Th4AsP3Te4 (I-42m)

Th4AsP3Te4 was derived from ThAsTe (P4/nmm) by replacing 75% of the As by P in an ordered pattern.

Method
We optimised the atoms and lattice with plane-wave r2SCAN, keeping the symmetry. For comparison we relaxed it with PBEsol and the machine-learned potential SevenNet-l3i5.

Computing times, on virtual CPUs of a shared Intel Xeon (Granite Rapids) server
Method | k-points | One run
r2SCAN | 5×5×5 | 3.7 min on 1 CPU
PBEsol | 5×5×5 | 2.7 min on 1 CPU
r2SCAN+SOC | 5×5×5 | 2.5 min on 12 CPUs
SevenNet-l3i5 | n/a | under 1 s on 1 CPU
One run is the wall time to compute the 12-atom cell from scratch, at fixed geometry with those k-points, plus any analysis of its bands, orbitals and charges, which differs between methods.

A machine-learned potential finds that this structure, once disturbed, distorts and gains at least 33 meV per atom. r2SCAN: This metal's shear constants change too much with the k-mesh or smearing to give. The formation energy's elemental references include orthorhombic P. The density of states is a broadened average over interpolated bands, and can be 20% or more from the value at the Fermi level itself.

Structure
The crystal is tetragonal (I-42m). Its primitive cell in extended XYZ format, in Å:
12
Lattice="-4.2942 4.2942 0 -4.2942 -4.2942 0 4.2942 0 8.757" pbc="T T T"
P 0 0 0
P -4.294 0 0
P -2.147 2.147 0
As -2.147 -2.147 0
Te -4.27 -2.147 3.256
Te -4.318 2.147 3.256
Te 2.147 -0.024 5.501
Te -2.147 0.024 5.501
Th 0.042 2.147 6.722
Th -0.042 -2.147 6.722
Th -6.441 -0.042 2.035
Th -2.147 0.042 2.035

Properties
Method | Formation energy (eV/atom) | Volume per atom (Å³) | Bulk modulus (GPa) | Density of states within 0.4 eV of E_F (states/eV per atom)
r2SCAN | −1.347 | 26.91 | n/a | 0.23
PBEsol | −1.188 | 25.62 | n/a | 0.27
SevenNet-l3i5 | −1.189 | 26.69 | 73 | n/a

It has no band gap in r2SCAN, and the states at the Fermi level are mainly P p, Th d and Th f. With 7×7×7 k-points in place of 5×5×5, r2SCAN gives a density of states within 0.4 eV of E_F of 0.26 states/eV per atom.

Stability
At 0 K, SevenNet-l3i5 finds it unstable, with imaginary vibration in a supercell of 48 atoms (down to 34i cm⁻¹).